Relaxed structures: Ca3Ag3SbPAs

In Ca3Ag3SbPAs, every Ag atom was replaced by Li, Cu or Au. Each began in the structure of Ca3Ag3SbPAs, and the atoms and the lattice relaxed within its symmetry.

Ca3Au3SbPAs (P-6), held on the lattice of Ca3Ag3SbPAs, relaxed in PBEsol (VASP):
{"group": "P-6", "cell": {"a": 7.157, "c": 4.304}, "sites": [["As", "1f", "2/3", "1/3", 0.5], ["Au", "3j", 0.417, 0.0616, 0], ["Ca", "3k", 0.0808, 0.7329, 0.5], ["P", "1c", "1/3", "2/3", 0], ["Sb", "1a", 0, 0, 0]]}
